Relaxed structures: IrCo2Ni

The outermost plane of Co on both faces of a (100) film of IrCo2Ni was replaced by Al, Rh or Pt. The film has 16 atoms in its cell. They relaxed, at the in-plane lattice that an earlier step gave it.

A (100) film of IrCo2Ni, about 10 Å thick ({100} on the underlying tetragonal axes), spin-polarized, relaxed in PBE (VASP):
16
Lattice="2.6117 0 0 0 7.1393 0 0 0 21.9588" pbc="T T F"
Ir 0.653 0.962 6.571
Co 0.653 4.441 6.695
Ni 1.959 6.245 7.686
Co 1.959 2.733 7.761
Co 0.653 4.455 9.025
Ni 0.653 0.967 9.064
Co 1.959 2.808 10.3
Ir 1.959 6.215 10.338
Ir 0.653 1.027 11.621
Co 0.653 4.435 11.659
Co 1.959 2.787 12.933
Ni 1.959 6.275 12.895
Co 0.653 4.509 14.197
Ni 0.653 0.997 14.273
Co 1.959 2.801 15.264
Ir 1.959 6.28 15.388

A (100) film of IrCo2Ni, about 10 Å thick ({100} on the underlying tetragonal axes), with Al for the outermost Co, spin-polarized, relaxed in PBE (VASP):
16
Lattice="2.6117 0 0 0 7.1393 0 0 0 21.8439" pbc="T T F"
Ir 0.653 0.931 6.512
Al 0.653 4.482 6.553
Ni 1.959 6.237 7.65
Co 1.959 2.693 7.707
Ni 0.653 1.008 9.025
Co 0.653 4.423 9.034
Ir 1.959 6.235 10.244
Co 1.959 2.796 10.26
Ir 0.653 1.007 11.6
Co 0.653 4.446 11.583
Co 1.959 2.819 12.81
Ni 1.959 6.234 12.819
Co 0.653 4.549 14.137
Ni 0.653 1.005 14.194
Al 1.959 2.76 15.291
Ir 1.959 6.311 15.332

A (100) film of IrCo2Ni, about 10 Å thick ({100} on the underlying tetragonal axes), with Rh for the outermost Co, spin-polarized, relaxed in PBE (VASP):
16
Lattice="2.6117 0 0 0 7.1393 0 0 0 21.8439" pbc="T T F"
Ir 0.653 0.999 6.503
Rh 0.653 4.421 6.455
Ni 1.959 6.279 7.62
Co 1.959 2.724 7.758
Ni 0.653 0.952 9.002
Co 0.653 4.467 8.953
Co 1.959 2.818 10.243
Ir 1.959 6.21 10.281
Ir 0.653 1.032 11.563
Co 0.653 4.424 11.601
Ni 1.959 6.29 12.842
Co 1.959 2.775 12.891
Co 0.653 4.518 14.086
Ni 0.653 0.963 14.224
Ir 1.959 6.243 15.341
Rh 1.959 2.821 15.389

A (100) film of IrCo2Ni, about 10 Å thick ({100} on the underlying tetragonal axes), with Pt for the outermost Co, spin-polarized, relaxed in PBE (VASP):
16
Lattice="2.6117 0 0 0 7.1393 0 0 0 21.8439" pbc="T T F"
Pt 0.653 4.436 6.413
Ir 0.653 1.004 6.488
Ni 1.959 6.309 7.635
Co 1.959 2.708 7.77
Ni 0.653 0.957 8.99
Co 0.653 4.468 8.959
Co 1.959 2.818 10.241
Ir 1.959 6.207 10.286
Ir 0.653 1.035 11.558
Co 0.653 4.424 11.603
Co 1.959 2.774 12.885
Ni 1.959 6.285 12.854
Co 0.653 4.534 14.074
Ni 0.653 0.933 14.209
Pt 1.959 2.806 15.431
Ir 1.959 6.238 15.356
